Crystal record: Sr4YPt4 (C2/m)

This crystal was built from Ca5Pt4 (C2/m) by replacing Ca by Y, then replacing 80% of the Y by Sr in an ordered pattern.

Structure relaxed by r2SCAN in the program VASP. Relaxed separately: PBEsol (GPAW) and the machine-learned potential PET-OMAD-S.

Computing times, on virtual CPUs of a shared Intel Xeon server
Method | k-points | One run
r2SCAN (VASP) | 9×9×3 | not given
r2SCAN (GPAW) | 9×9×3 | 6.5 min on 8 CPUs
PBEsol (GPAW) | 9×9×3 | 2.8 min on 8 CPUs
PET-OMAD-S | n/a | under 1 s on 1 CPU
One run is the wall time to compute the 9-atom cell from scratch, at fixed geometry with those k-points, plus any analysis of its bands, orbitals and charges, which differs between methods.

The cell's proportions changed by 23% as it relaxed. The density of states is a broadened average over interpolated bands, and can be 20% or more from the value at the Fermi level itself.

Property | Method and value
Formation energy (eV/atom) | r2SCAN gives −0.880, PBEsol gives −0.725, PET-OMAD-S gives −0.737
Volume per atom (Å³) | r2SCAN gives 27.77, PBEsol gives 26.58, PET-OMAD-S gives 26.36
Bulk modulus (GPa) | PET-OMAD-S gives 52
Density of states within 0.4 eV of E_F (states/eV per atom) | r2SCAN gives 0.42, PBEsol gives 0.49

It has no band gap in r2SCAN.

At 0 K, PET-OMAD-S finds a vibration that is very soft or unstable.

data_Sr4YPt4
_symmetry_space_group_name_H-M 'C2/m'
_symmetry_Int_Tables_number 12
_cell_length_a 11.504
_cell_length_b 4.142
_cell_length_c 10.963
_cell_angle_alpha 90
_cell_angle_beta 106.87
_cell_angle_gamma 90
loop_
_atom_site_label
_atom_site_fract_x
_atom_site_fract_y
_atom_site_fract_z
Y1 0 0 0
Sr1 0.1108 0 0.3973
Sr2 0.7722 0 0.1886
Pt1 0.399 0 0.3886
Pt2 0.4837 0 0.1734